Relaxed structures: NiCu2Zn

In NiCu2Zn, every Ni atom was replaced by Li or Ga. Each began in the structure of NiCu2Zn, and the atoms and the lattice relaxed within its symmetry.

GaCu2Zn (P4/mmm), held on the lattice of NiCu2Zn, relaxed in PBE:
{"group": "P4/mmm", "cell": {"a": 3.601, "c": 3.706}, "sites": [["Cu", "2e", 0, 0.5, 0.5], ["Ga", "1a", 0, 0, 0], ["Zn", "1c", 0.5, 0.5, 0]]}
